Crystal record: NiPtCuAl (F-43m)

This crystal was derived from NiAgCuAl (F-43m; itself made from Cu3Al by substitution) by replacing Ag by Pt.

The geometry is from PBE (VASP, 500 eV cutoff) under symmetry constraints. Values from the machine-learned potential PET-OMat-S follow a separate relaxation.

Computing times, on virtual CPUs of a shared server
Method | k-points | One run
PBE (VASP) | 11×11×11 | 31 s on 1 CPU
r2SCAN+rVV10 (VASP) | 11×11×11 | 4 min on 1 CPU
PET-OMat-S | n/a | under 1 s on 1 CPU
One run is the wall time to compute the 4-atom cell from scratch, at fixed geometry with those k-points, plus any analysis of its bands, orbitals and charges, which differs between methods.

A machine-learned potential finds that this structure, once disturbed, distorts and gains at least 35 meV per atom. The density of states is a broadened average over interpolated bands, and can be 20% or more from the value at the Fermi level itself. The properties listed below are for a state with no moment on Ni. The Fermi velocity is from interpolated bands, which at times puts it 10 to 20% too low.

The crystal is cubic (F-43m). Its primitive cell in POSCAR format:
NiPtCuAl
1.0
0 2.9746 2.9746
2.9746 0 2.9746
2.9746 2.9746 0
Al Ni Cu Pt
1 1 1 1
Direct
0 0 0
0.5 0.5 0.5
0.75 0.75 0.75
0.25 0.25 0.25

Property | PBE | PET-OMat-S
Formation energy (eV/atom) | −0.454 | −0.457
Volume per atom (Å³) | 13.16 | 13.08
Density of states at E_F (states/eV per atom) | 0.50 | n/a
Mean Fermi velocity (10⁵ m/s) | 6.4 | n/a

It has no band gap in PBE, and the states at the Fermi level are mainly Ni d and Pt d.

At 0 K, PET-OMat-S finds it unstable against strain.